Relaxed structures: RuPt

In RuPt at 8 GPa, every Ru atom was replaced by Fe, Co, Mo or Rh. Each began in the structure of RuPt, and the atoms and the lattice relaxed at 8 GPa within its symmetry.

RuPt (P-6m2), at 8 GPa, relaxed in PBEsol (VASP):
{"group": "P-6m2", "cell": {"a": 2.713, "c": 4.351}, "sites": [["Pt", "1d", "1/3", "2/3", 0.5], ["Ru", "1a", 0, 0, 0]]}

RuPt (P-6m2), at 8 GPa, relaxed in LDA (GPAW):
{"group": "P-6m2", "cell": {"a": 2.694, "c": 4.323}, "sites": [["Pt", "1d", "1/3", "2/3", 0.5], ["Ru", "1a", 0, 0, 0]]}

FePt (P-6m2), at 8 GPa, spin-polarized, relaxed in PBEsol (VASP):
{"group": "P-6m2", "cell": {"a": 2.666, "c": 4.247}, "sites": [["Fe", "1a", 0, 0, 0], ["Pt", "1d", "1/3", "2/3", 0.5]]}

FePt (P-6m2), at 8 GPa, spin-polarized, relaxed in LDA (GPAW):
{"group": "P-6m2", "cell": {"a": 2.642, "c": 4.205}, "sites": [["Fe", "1a", 0, 0, 0], ["Pt", "1d", "1/3", "2/3", 0.5]]}

CoPt (P-6m2), at 8 GPa, spin-polarized, relaxed in LDA (GPAW):
{"group": "P-6m2", "cell": {"a": 2.635, "c": 4.127}, "sites": [["Co", "1a", 0, 0, 0], ["Pt", "1d", "1/3", "2/3", 0.5]]}

MoPt (P-6m2), at 8 GPa, relaxed in PBEsol (VASP):
{"group": "P-6m2", "cell": {"a": 2.754, "c": 4.449}, "sites": [["Mo", "1a", 0, 0, 0], ["Pt", "1d", "1/3", "2/3", 0.5]]}

MoPt (P-6m2), at 8 GPa, relaxed in LDA (GPAW):
{"group": "P-6m2", "cell": {"a": 2.734, "c": 4.422}, "sites": [["Mo", "1a", 0, 0, 0], ["Pt", "1d", "1/3", "2/3", 0.5]]}

RhPt (P-6m2), at 8 GPa, relaxed in PBEsol (VASP):
{"group": "P-6m2", "cell": {"a": 2.693, "c": 4.449}, "sites": [["Pt", "1d", "1/3", "2/3", 0.5], ["Rh", "1a", 0, 0, 0]]}

RhPt (P-6m2), at 8 GPa, relaxed in LDA (GPAW):
{"group": "P-6m2", "cell": {"a": 2.677, "c": 4.429}, "sites": [["Pt", "1d", "1/3", "2/3", 0.5], ["Rh", "1a", 0, 0, 0]]}
